Relaxed structures: WO3

One point defect at a time was put into WO3: O vacancy (next to 2 W); O vacancy (next to 1 W); H interstitial. The perfect cell has 32 atoms. Its lattice was held, and the atoms relaxed.

A neutral O vacancy (next to 2 W) in WO3 (P4/ncc), 32-atom cell, spin-polarized, relaxed in r2SCAN (doubtful: the cell, or its vacuum, may be too small for this result):
{"group": "C2", "cell": {"a": 17.524, "b": 7.383, "c": 7.383, "beta": 114.92}, "sites": [["O", "2a", 0, 0.4052, 0], ["O", "2a", 0, 0.8246, 0], ["O", "2b", 0, 0.3338, 0.5], ["O", "4c", 0, 0.6258, 0.2936], ["O", "4c", 0.0034, 0.1196, 0.78], ["O", "4c", 0.1203, 0.8729, 0.8536], ["O", "4c", 0.1224, 0.3708, 0.3801], ["O", "4c", 0.1246, 0.8827, 0.3992], ["O", "4c", 0.1286, 0.3798, 0.8725], ["O", "4c", 0.2418, 0.915, 0.2437], ["O", "4c", 0.2457, 0.3355, 0.2442], ["O", "4c", 0.2462, 0.627, 0.4564], ["O", "4c", 0.2493, 0.1259, 0.9594], ["W", "4c", 0.0162, 0.8746, 0.2605], ["W", "4c", 0.0193, 0.3782, 0.7662], ["W", "4c", 0.2306, 0.8762, 0.9821], ["W", "4c", 0.2317, 0.3767, 0.4784]]}

A neutral O vacancy (next to 2 W) in WO3 (P4/ncc), 32-atom cell, spin-polarized, relaxed in PBEsol (doubtful: the cell, or its vacuum, may be too small for this result):
{"group": "C2", "cell": {"a": 17.404, "b": 7.424, "c": 7.424, "beta": 115.25}, "sites": [["O", "2a", 0, 0.4, 0], ["O", "2a", 0, 0.8315, 0], ["O", "2b", 0, 0.3405, 0.5], ["O", "4c", 0.0016, 0.626, 0.7138], ["O", "4c", 0.0018, 0.12, 0.7734], ["O", "4c", 0.1193, 0.8768, 0.8491], ["O", "4c", 0.1218, 0.3747, 0.3801], ["O", "4c", 0.1246, 0.8781, 0.397], ["O", "4c", 0.1293, 0.3754, 0.8738], ["O", "4c", 0.2415, 0.9092, 0.2421], ["O", "4c", 0.2461, 0.3416, 0.2458], ["O", "4c", 0.2482, 0.6266, 0.4642], ["O", "4c", 0.249, 0.6261, 0.0328], ["W", "4c", 0.0139, 0.873, 0.2569], ["W", "4c", 0.0177, 0.376, 0.7651], ["W", "4c", 0.2325, 0.8763, 0.981], ["W", "4c", 0.2334, 0.3767, 0.483]]}

A neutral O vacancy (next to 2 W) in WO3 (P4/ncc), 32-atom cell, spin-polarized, relaxed in r2SCAN+rVV10 (doubtful: the cell, or its vacuum, may be too small for this result):
{"group": "C2", "cell": {"a": 17.424, "b": 7.337, "c": 7.337, "beta": 114.9}, "sites": [["O", "2a", 0, 0.4127, 0], ["O", "2a", 0, 0.8176, 0], ["O", "2b", 0, 0.325, 0.5], ["O", "4c", 0.0058, 0.6254, 0.3063], ["O", "4c", 0.0087, 0.1195, 0.7936], ["O", "4c", 0.1197, 0.862, 0.8525], ["O", "4c", 0.1219, 0.359, 0.3808], ["O", "4c", 0.1251, 0.8959, 0.4014], ["O", "4c", 0.1291, 0.3918, 0.8713], ["O", "4c", 0.2402, 0.6277, 0.4441], ["O", "4c", 0.241, 0.9221, 0.2435], ["O", "4c", 0.2443, 0.1263, 0.9467], ["O", "4c", 0.2451, 0.328, 0.243], ["W", "4c", 0.0163, 0.8753, 0.2607], ["W", "4c", 0.0192, 0.3791, 0.7656], ["W", "4c", 0.2306, 0.876, 0.9832], ["W", "4c", 0.2317, 0.3767, 0.4771]]}

A neutral O vacancy (next to 1 W) in WO3 (P4/ncc), 32-atom cell, relaxed in r2SCAN:
{"group": "I4", "cell": {"a": 7.383, "c": 15.893}, "sites": [["O", "2a", 0, 0, 0.0054], ["O", "2a", 0, 0, 0.2489], ["O", "2a", 0, 0, 0.4936], ["O", "4b", 0, 0.5, 0.0009], ["O", "4b", 0, 0.5, 0.2525], ["O", "8c", 0.0421, 0.2451, 0.8721], ["O", "8c", 0.0422, 0.2506, 0.3751], ["O", "8c", 0.0426, 0.7549, 0.6283], ["O", "8c", 0.0445, 0.7494, 0.1289], ["W", "2a", 0, 0, 0.1321], ["W", "2a", 0, 0, 0.3643], ["W", "2a", 0, 0, 0.6025], ["W", "2a", 0, 0, 0.8961], ["W", "4b", 0, 0.5, 0.1416], ["W", "4b", 0, 0.5, 0.3892]]}

A neutral O vacancy (next to 1 W) in WO3 (P4/ncc), 32-atom cell, relaxed in PBEsol:
{"group": "I4", "cell": {"a": 7.424, "c": 15.741}, "sites": [["O", "2a", 0, 0, 0.0049], ["O", "2a", 0, 0, 0.2493], ["O", "2a", 0, 0, 0.4944], ["O", "4b", 0, 0.5, 0.0016], ["O", "4b", 0, 0.5, 0.253], ["O", "8c", 0.0366, 0.2504, 0.3755], ["O", "8c", 0.0366, 0.2454, 0.8719], ["O", "8c", 0.0369, 0.7549, 0.629], ["O", "8c", 0.0383, 0.7497, 0.1287], ["W", "2a", 0, 0, 0.1317], ["W", "2a", 0, 0, 0.3659], ["W", "2a", 0, 0, 0.6047], ["W", "2a", 0, 0, 0.8943], ["W", "4b", 0, 0.5, 0.1396], ["W", "4b", 0, 0.5, 0.3875]]}

A neutral O vacancy (next to 1 W) in WO3 (P4/ncc), 32-atom cell, relaxed in r2SCAN+rVV10:
{"group": "I4", "cell": {"a": 7.337, "c": 15.805}, "sites": [["O", "2a", 0, 0, 0.0049], ["O", "2a", 0, 0, 0.2488], ["O", "2a", 0, 0, 0.4939], ["O", "4b", 0, 0.5, 0.0016], ["O", "4b", 0, 0.5, 0.253], ["O", "8c", 0.0495, 0.2452, 0.8712], ["O", "8c", 0.05, 0.2506, 0.3754], ["O", "8c", 0.0501, 0.7551, 0.6292], ["O", "8c", 0.0522, 0.7494, 0.1284], ["W", "2a", 0, 0, 0.1318], ["W", "2a", 0, 0, 0.3648], ["W", "2a", 0, 0, 0.6034], ["W", "2a", 0, 0, 0.895], ["W", "4b", 0, 0.5, 0.1414], ["W", "4b", 0, 0.5, 0.3889]]}

A neutral H interstitial in WO3 (P4/ncc), 32-atom cell, relaxed in r2SCAN:
33
Lattice="-5.2203 5.2203 0 -5.2203 -5.2203 0 5.2203 0 7.9464" pbc="T T T"
O -2.467 0.093 0.005
W -5.235 -2.655 1.62
O -3.729 -1.533 1.744
W -5.208 2.611 1.702
O -3.716 3.7 1.738
O -4.125 -4.148 1.903
O -6.335 -1.134 1.945
O -1.107 -1.12 1.946
O -4.128 1.085 1.908
O -6.729 1.501 2.091
W -7.812 -0.005 2.221
W -2.626 -0.023 2.185
O -1.499 1.487 2.162
O -5.093 2.704 3.846
H -4.258 -1.684 3.922
O -2.826 -0.209 3.936
O -4.949 -2.368 3.966
O -2.722 5.111 3.955
W 0.051 -2.572 5.6
O -1.104 1.055 5.606
O -1.088 -4.14 5.749
O -1.525 -1.54 5.856
O -3.697 1.5 5.88
W -0.095 2.512 5.88
O -1.557 3.665 5.95
O 1.092 -1.098 6.027
O 1.503 1.508 6.013
O -4.171 -1.112 6.135
W -2.679 -0.077 6.163
W 2.659 0.044 6.199
O -0.152 -2.741 7.837
O -0.164 2.463 7.841
O -2.447 0.1 7.882

A neutral H interstitial in WO3 (P4/ncc), 32-atom cell, relaxed in PBEsol:
33
Lattice="-5.2492 5.2492 0 -5.2492 -5.2492 0 5.2492 0 7.8705" pbc="T T T"
O -2.519 0.072 -0.001
W -5.272 -2.675 1.631
W -5.237 2.625 1.74
O -3.765 -1.521 1.755
O -3.75 3.741 1.77
O -4.127 -4.147 1.892
O -6.384 -1.157 1.912
O -1.127 -1.139 1.923
O -4.128 1.111 1.902
O -6.745 1.492 2.038
W -2.645 -0.034 2.139
O -1.49 1.476 2.106
W -7.855 -0.006 2.165
O -5.156 2.694 3.809
O -4.994 -2.394 3.901
H -4.29 -1.704 3.859
O -2.804 -0.187 3.912
O -2.707 5.165 3.925
W 0.04 -2.608 5.588
O -1.129 1.084 5.608
O -1.115 -4.145 5.723
O -1.512 -1.531 5.819
O -3.739 1.487 5.824
W -0.089 2.551 5.846
O 1.116 -1.127 5.945
O 1.491 1.499 5.923
O -1.543 3.708 5.877
O -4.17 -1.142 6.04
W -2.679 -0.072 6.08
W 2.648 0.038 6.099
O -0.118 -2.742 7.751
O -2.5 0.081 7.828
O -0.13 2.502 7.773

A neutral H interstitial in WO3 (P4/ncc), 32-atom cell, relaxed in r2SCAN+rVV10:
33
Lattice="-5.1878 5.1878 0 -5.1878 -5.1878 0 5.1878 0 7.9023" pbc="T T T"
O -2.428 0.117 0.013
W -5.194 -2.633 1.611
O -3.665 -1.557 1.701
W -5.181 2.589 1.691
O -3.656 3.639 1.699
O -4.137 -4.159 1.897
O -6.256 -1.09 1.935
O -1.06 -1.075 1.933
O -4.138 1.039 1.896
O -6.725 1.528 2.111
W -7.769 -0.012 2.21
W -2.601 -0.014 2.173
O -1.521 1.517 2.189
O -5.04 2.71 3.817
O -4.9 -2.33 3.933
H -4.21 -1.638 3.902
O -2.833 -0.236 3.921
O -2.727 5.052 3.943
O -1.07 1.01 5.544
W 0.049 -2.555 5.571
O -1.049 -4.148 5.685
O -1.55 -1.567 5.826
O -3.641 1.521 5.847
W -0.1 2.489 5.835
O -1.585 3.608 5.909
O 1.051 -1.06 6.029
O 1.525 1.533 5.972
O -4.183 -1.075 6.132
W -2.668 -0.079 6.134
W 2.644 0.043 6.162
O -0.172 -2.745 7.785
O -0.187 2.421 7.79
O -2.413 0.116 7.852
